Computed properties of TaNb3Ru12 (Im-3m)

TaNb3Ru12 was built from NbRu3 (Pm-3m) by replacing 25% of the Nb by Ta in an ordered pattern.

How was it computed?
We optimised the atoms and lattice with plane-wave r2SCAN in our DFT code, keeping the symmetry. For comparison we relaxed it with the hybrid HSE06 (our DFT code) and PBEsol (our DFT code).

Computing times, on virtual CPUs of a shared AMD EPYC server
Method | k-points | One run
r2SCAN (our DFT code) | 6×6×6 | 63 s on 1 CPU
r2SCAN (VASP) | 6×6×6 | not given
PBEsol (our DFT code) | 6×6×6 | 40 s on 1 CPU
revTPSS (VASP) | 6×6×6 | not given
HSE06 (our DFT code) | 6×6×6 | 56 s on 16 CPUs
One run is the wall time to compute the 16-atom cell from scratch, at fixed geometry with those k-points, plus any analysis of its bands, orbitals and charges, which differs between methods.

HSE06 tends to make a metal's bands too wide and its moments too large, so a GGA is often nearer to measurement. The density of states is a broadened average over interpolated bands, and can be 20% or more from the value at the Fermi level itself. The k-mesh alone can make changes of about 3% in the density of states, so its trend here is hardly resolved.

What does the calculation predict?
Formation energy (eV/atom): r2SCAN gives −0.165, HSE06 gives −0.206, PBEsol gives −0.141
Volume per atom (Å³): r2SCAN gives 14.50, HSE06 gives 14.25, PBEsol gives 14.29
Bulk modulus (GPa): HSE06 gives 307, PBEsol gives 298
Density of states within 0.4 eV of E_F (states/eV per atom): r2SCAN gives 1.06, HSE06 gives 0.85, PBEsol gives 1.09

It has no band gap in r2SCAN, and the states at the Fermi level are mainly Ru d. It has none in HSE06 either.

What is known of its stability?
At 0 K, PBEsol finds no imaginary vibration at the zone centre.

Where are the atoms?
The crystal is cubic (Im-3m). Its primitive cell in POSCAR format:
TaNb3Ru12
1.0
3.8713 3.8713 3.8713
-3.8713 3.8713 -3.8713
-3.8713 -3.8713 3.8713
Ta Nb Ru
1 3 12
Direct
0 0 0
0 0.5 0.5
0.5 0 0.5
0.5 0.5 0
0.4992 0.2496 0.2496
0.5008 0.7504 0.7504
0 0.2496 0.7504
0 0.7504 0.2496
0.2496 0.7504 0
0.2496 0.2496 0.4992
0.7504 0.7504 0.5008
0.7504 0.2496 0
0.2496 0 0.7504
0.2496 0.4992 0.2496
0.7504 0 0.2496
0.7504 0.5008 0.7504